Relaxed structures: W2MoS5Se

In a sheet of W2MoS5Se, every Mo atom was replaced by Ti, V or Sn. Each began in the structure of W2MoS5Se, and the atoms and the in-plane lattice relaxed within its symmetry.

A sheet of W2MoS5Se, relaxed in PBE (VASP):
9
Lattice="8.4843 0.0001 0 -0.6063 3.1497 0 0 0 16.3111" pbc="T T F"
Se 0.621 1.753 6.493
S 3.678 0.708 6.686
S 6.056 2.799 6.678
Mo 1.847 0.356 8.222
W 7.277 1.401 8.23
W 4.259 2.453 8.254
S 3.648 0.702 9.811
S 0.62 1.753 9.76
S 6.085 2.805 9.807

A sheet of W2TiS5Se, relaxed in PBE (VASP):
9
Lattice="8.6602 0.014 0 -0.6137 3.1881 0 0 0 16.3045" pbc="T T F"
Se 0.601 1.769 6.512
S 6.205 2.848 6.641
S 3.774 0.727 6.749
Ti 1.823 0.351 8.245
W 7.353 1.416 8.217
W 4.468 2.513 8.258
S 0.587 1.766 9.719
S 3.763 0.724 9.759
S 6.248 2.856 9.828
